Relaxed structures: TeSe2

In TeSe2, every Te atom was replaced by Mo or W. Each began in the structure of TeSe2, and the atoms and the lattice relaxed within its symmetry.

TeSe2 (P21), unstable to distortion according to a learned potential, relaxed in r2SCAN+D3(BJ) (VASP):
{"group": "P2_1", "cell": {"a": 5.235, "b": 4.147, "c": 8.82, "beta": 102.42}, "sites": [["Se", "2a", 0.2839, 0.4063, 0.8764], ["Se", "2a", 0.4875, 0.9003, 0.3314], ["Te", "2a", 0.0982, 0.5076, 0.2303]]}

TeSe2 (P21), unstable to distortion according to a learned potential, relaxed in rev-vdW-DF2 (VASP):
{"group": "P2_1", "cell": {"a": 5.303, "b": 4.036, "c": 8.604, "beta": 102.91}, "sites": [["Se", "2a", 0.2839, 0.4191, 0.8896], ["Se", "2a", 0.4896, 0.9139, 0.3316], ["Te", "2a", 0.0986, 0.4811, 0.2264]]}

MoSe2 (P21/m), relaxed in r2SCAN+D3(BJ) (VASP):
{"group": "P2_1/m", "cell": {"a": 5.937, "b": 3.284, "c": 6.549, "beta": 91.61}, "sites": [["Mo", "2e", 0.1911, 0.75, 0.0109], ["Se", "2e", 0.096, 0.25, 0.2816], ["Se", "2e", 0.4181, 0.25, 0.7857]]}

MoSe2 (P21/m), relaxed in rev-vdW-DF2 (VASP):
{"group": "P2_1/m", "cell": {"a": 5.958, "b": 3.279, "c": 6.545, "beta": 91.86}, "sites": [["Mo", "2e", 0.1913, 0.75, 0.011], ["Se", "2e", 0.0966, 0.25, 0.2849], ["Se", "2e", 0.4182, 0.25, 0.7839]]}

WSe2 (P21/m), relaxed in r2SCAN+D3(BJ) (VASP):
{"group": "P2_1/m", "cell": {"a": 5.917, "b": 3.299, "c": 6.636, "beta": 91.88}, "sites": [["Se", "2e", 0.0987, 0.25, 0.2809], ["Se", "2e", 0.4154, 0.25, 0.7894], ["W", "2e", 0.1901, 0.75, 0.0113]]}

WSe2 (P21/m), relaxed in rev-vdW-DF2 (VASP):
{"group": "P2_1/m", "cell": {"a": 5.937, "b": 3.297, "c": 6.655, "beta": 92.16}, "sites": [["Se", "2e", 0.0995, 0.25, 0.2837], ["Se", "2e", 0.4152, 0.25, 0.7877], ["W", "2e", 0.1903, 0.75, 0.0114]]}
